Relaxed structures: Ta2Si

In Ta2Si, one Ta atom in 16 was replaced by Ti, Mo or Hf. All runs used one cell of 24 atoms, in which the atoms and the lattice relaxed.

Ta2Si (I4/mcm), relaxed in r2SCAN+D3(BJ):
{"group": "I4/mcm", "cell": {"a": 6.14, "c": 5.031}, "sites": [["Si", "4a", 0, 0, 0.25], ["Ta", "8h", 0.1635, 0.3365, 0]]}

Ta2Si (I4/mcm), relaxed in HSE12s:
{"group": "I4/mcm", "cell": {"a": 6.162, "c": 5.044}, "sites": [["Si", "4a", 0, 0, 0.25], ["Ta", "8h", 0.1643, 0.3357, 0]]}

Ti substituting for Ta in Ta2Si (I4/mcm), 1 in 16, relaxed in r2SCAN:
{"group": "Imm2", "cell": {"a": 8.721, "b": 10.086, "c": 8.712}, "sites": [["Si", "8e", 0.2483, 0.1242, 0.749], ["Si", "8e", 0.2499, 0.1251, 0.2502], ["Ta", "2a", 0, 0, 0.3393], ["Ta", "2b", 0, 0.5, 0.3366], ["Ta", "2b", 0, 0.5, 0.6635], ["Ta", "4c", 0.1626, 0.5, 0.9996], ["Ta", "4c", 0.1632, 0, 0.0001], ["Ta", "4d", 0, 0.2492, 0.8364], ["Ta", "4d", 0, 0.2502, 0.1643], ["Ta", "8e", 0.163, 0.25, 0.4998], ["Ti", "2a", 0, 0, 0.6638]]}

Ti substituting for Ta in Ta2Si (I4/mcm), 1 in 16, relaxed in PBEsol:
{"group": "Imm2", "cell": {"a": 8.672, "b": 10.072, "c": 8.664}, "sites": [["Si", "8e", 0.2481, 0.1241, 0.7489], ["Si", "8e", 0.2499, 0.1252, 0.2502], ["Ta", "2a", 0, 0, 0.3401], ["Ta", "2b", 0, 0.5, 0.337], ["Ta", "2b", 0, 0.5, 0.663], ["Ta", "4c", 0.162, 0.5, 0.9996], ["Ta", "4c", 0.1627, 0, 0.0002], ["Ta", "4d", 0, 0.2491, 0.8369], ["Ta", "4d", 0, 0.2503, 0.164], ["Ta", "8e", 0.1626, 0.2501, 0.4997], ["Ti", "2a", 0, 0, 0.6634]]}

Ti substituting for Ta in Ta2Si (I4/mcm), 1 in 16, relaxed in r2SCAN+D3(BJ):
{"group": "Imm2", "cell": {"a": 8.683, "b": 10.04, "c": 8.674}, "sites": [["Si", "8e", 0.2482, 0.1242, 0.7489], ["Si", "8e", 0.2499, 0.1251, 0.2502], ["Ta", "2a", 0, 0, 0.3397], ["Ta", "2b", 0, 0.5, 0.3367], ["Ta", "2b", 0, 0.5, 0.6633], ["Ta", "4c", 0.1625, 0.5, 0.9996], ["Ta", "4c", 0.1631, 0, 0.0001], ["Ta", "4d", 0, 0.2491, 0.8365], ["Ta", "4d", 0, 0.2502, 0.1642], ["Ta", "8e", 0.1629, 0.25, 0.4998], ["Ti", "2a", 0, 0, 0.6637]]}

Ti substituting for Ta in Ta2Si (I4/mcm), 1 in 16, relaxed in HSE06:
{"group": "Imm2", "cell": {"a": 8.718, "b": 10.08, "c": 8.71}, "sites": [["Si", "8e", 0.2482, 0.1241, 0.749], ["Si", "8e", 0.2499, 0.1251, 0.2502], ["Ta", "2a", 0, 0, 0.3389], ["Ta", "2b", 0, 0.5, 0.3359], ["Ta", "2b", 0, 0.5, 0.6641], ["Ta", "4c", 0.1634, 0.5, 0.9996], ["Ta", "4c", 0.164, 0, 0], ["Ta", "4d", 0, 0.249, 0.8355], ["Ta", "4d", 0, 0.2501, 0.165], ["Ta", "8e", 0.1635, 0.2499, 0.4999], ["Ti", "2a", 0, 0, 0.6648]]}

Mo substituting for Ta in Ta2Si (I4/mcm), 1 in 16, relaxed in r2SCAN:
{"group": "Imm2", "cell": {"a": 8.696, "b": 10.096, "c": 8.703}, "sites": [["Mo", "2b", 0, 0.5, 0.1703], ["Si", "8e", 0.2476, 0.376, 0.2484], ["Si", "8e", 0.2496, 0.3751, 0.7501], ["Ta", "2a", 0, 0, 0.1625], ["Ta", "2a", 0, 0, 0.834], ["Ta", "2b", 0, 0.5, 0.8457], ["Ta", "4c", 0.163, 0, 0.4994], ["Ta", "4c", 0.1633, 0.5, 0.5011], ["Ta", "4d", 0, 0.2495, 0.336], ["Ta", "4d", 0, 0.251, 0.6639], ["Ta", "8e", 0.1638, 0.2484, 0.9982]]}

Mo substituting for Ta in Ta2Si (I4/mcm), 1 in 16, relaxed in PBEsol:
{"group": "Imm2", "cell": {"a": 8.646, "b": 10.08, "c": 8.658}, "sites": [["Mo", "2b", 0, 0.5, 0.1699], ["Si", "8e", 0.2475, 0.376, 0.2484], ["Si", "8e", 0.2495, 0.3752, 0.75], ["Ta", "2a", 0, 0, 0.1618], ["Ta", "2a", 0, 0, 0.8345], ["Ta", "2b", 0, 0.5, 0.8464], ["Ta", "4c", 0.1626, 0.5, 0.5009], ["Ta", "4c", 0.1627, 0, 0.4993], ["Ta", "4d", 0, 0.2491, 0.3367], ["Ta", "4d", 0, 0.2508, 0.6634], ["Ta", "8e", 0.1632, 0.2486, 0.9983]]}

Mo substituting for Ta in Ta2Si (I4/mcm), 1 in 16, relaxed in r2SCAN+D3(BJ):
{"group": "Imm2", "cell": {"a": 8.658, "b": 10.051, "c": 8.666}, "sites": [["Mo", "2b", 0, 0.5, 0.1701], ["Si", "8e", 0.2476, 0.376, 0.2484], ["Si", "8e", 0.2496, 0.3751, 0.7501], ["Ta", "2a", 0, 0, 0.1623], ["Ta", "2a", 0, 0, 0.8341], ["Ta", "2b", 0, 0.5, 0.8458], ["Ta", "4c", 0.1629, 0, 0.4994], ["Ta", "4c", 0.1631, 0.5, 0.5011], ["Ta", "4d", 0, 0.2494, 0.3362], ["Ta", "4d", 0, 0.251, 0.6638], ["Ta", "8e", 0.1636, 0.2485, 0.9983]]}

Mo substituting for Ta in Ta2Si (I4/mcm), 1 in 16, relaxed in HSE06:
{"group": "Imm2", "cell": {"a": 8.696, "b": 10.087, "c": 8.697}, "sites": [["Mo", "2b", 0, 0.5, 0.1712], ["Si", "8e", 0.2474, 0.3762, 0.2481], ["Si", "8e", 0.2497, 0.3751, 0.7503], ["Ta", "2a", 0, 0, 0.1632], ["Ta", "2a", 0, 0, 0.8331], ["Ta", "2b", 0, 0.5, 0.8466], ["Ta", "4c", 0.1632, 0, 0.4994], ["Ta", "4c", 0.1638, 0.5, 0.5013], ["Ta", "4d", 0, 0.2501, 0.3351], ["Ta", "4d", 0, 0.2513, 0.6646], ["Ta", "8e", 0.1645, 0.248, 0.9979]]}

Hf substituting for Ta in Ta2Si (I4/mcm), 1 in 16, relaxed in r2SCAN:
{"group": "Imm2", "cell": {"a": 8.76, "b": 10.125, "c": 8.733}, "sites": [["Hf", "2a", 0, 0, 0.6585], ["Si", "8e", 0.2484, 0.374, 0.2506], ["Si", "8e", 0.2498, 0.3749, 0.7503], ["Ta", "2a", 0, 0, 0.331], ["Ta", "2b", 0, 0.5, 0.3375], ["Ta", "2b", 0, 0.5, 0.664], ["Ta", "4c", 0.1623, 0.5, 0], ["Ta", "4c", 0.1638, 0, 0.9998], ["Ta", "4d", 0, 0.25, 0.1639], ["Ta", "4d", 0, 0.2506, 0.8376], ["Ta", "8e", 0.1633, 0.2498, 0.5007]]}

Hf substituting for Ta in Ta2Si (I4/mcm), 1 in 16, relaxed in PBEsol:
{"group": "Imm2", "cell": {"a": 8.712, "b": 10.109, "c": 8.685}, "sites": [["Hf", "2a", 0, 0, 0.6579], ["Si", "8e", 0.2484, 0.3742, 0.2505], ["Si", "8e", 0.2497, 0.3748, 0.7504], ["Ta", "2a", 0, 0, 0.3312], ["Ta", "2b", 0, 0.5, 0.3381], ["Ta", "2b", 0, 0.5, 0.6637], ["Ta", "4c", 0.1617, 0.5, 0.0001], ["Ta", "4c", 0.1633, 0, 0.9999], ["Ta", "4d", 0, 0.25, 0.1634], ["Ta", "4d", 0, 0.2503, 0.838], ["Ta", "8e", 0.1628, 0.25, 0.5007]]}

Hf substituting for Ta in Ta2Si (I4/mcm), 1 in 16, relaxed in r2SCAN+D3(BJ):
{"group": "Imm2", "cell": {"a": 8.723, "b": 10.08, "c": 8.696}, "sites": [["Hf", "2a", 0, 0, 0.6584], ["Si", "8e", 0.2484, 0.3741, 0.2506], ["Si", "8e", 0.2498, 0.3749, 0.7503], ["Ta", "2a", 0, 0, 0.3313], ["Ta", "2b", 0, 0.5, 0.3376], ["Ta", "2b", 0, 0.5, 0.6638], ["Ta", "4c", 0.1622, 0.5, 0], ["Ta", "4c", 0.1637, 0, 0.9998], ["Ta", "4d", 0, 0.2499, 0.1638], ["Ta", "4d", 0, 0.2505, 0.8377], ["Ta", "8e", 0.1631, 0.2499, 0.5007]]}

Hf substituting for Ta in Ta2Si (I4/mcm), 1 in 16, relaxed in HSE06:
{"group": "Imm2", "cell": {"a": 8.76, "b": 10.123, "c": 8.733}, "sites": [["Hf", "2a", 0, 0, 0.6591], ["Si", "8e", 0.2483, 0.374, 0.2507], ["Si", "8e", 0.2499, 0.3749, 0.7502], ["Ta", "2a", 0, 0, 0.3303], ["Ta", "2b", 0, 0.5, 0.3367], ["Ta", "2b", 0, 0.5, 0.6646], ["Ta", "4c", 0.1631, 0.5, 0.9999], ["Ta", "4c", 0.1646, 0, 0.9996], ["Ta", "4d", 0, 0.2499, 0.1647], ["Ta", "4d", 0, 0.2509, 0.837], ["Ta", "8e", 0.1638, 0.2497, 0.5008]]}

Hf substituting for Ta in Ta2Si (I4/mcm), 1 in 16, relaxed in HSE12s:
{"group": "Imm2", "cell": {"a": 8.756, "b": 10.11, "c": 8.729}, "sites": [["Hf", "2a", 0, 0, 0.6591], ["Si", "8e", 0.2483, 0.374, 0.2507], ["Si", "8e", 0.2499, 0.3749, 0.7502], ["Ta", "2a", 0, 0, 0.3303], ["Ta", "2b", 0, 0.5, 0.3367], ["Ta", "2b", 0, 0.5, 0.6646], ["Ta", "4c", 0.1631, 0.5, 0.9999], ["Ta", "4c", 0.1645, 0, 0.9997], ["Ta", "4d", 0, 0.2499, 0.1647], ["Ta", "4d", 0, 0.251, 0.8371], ["Ta", "8e", 0.1638, 0.2497, 0.5008]]}
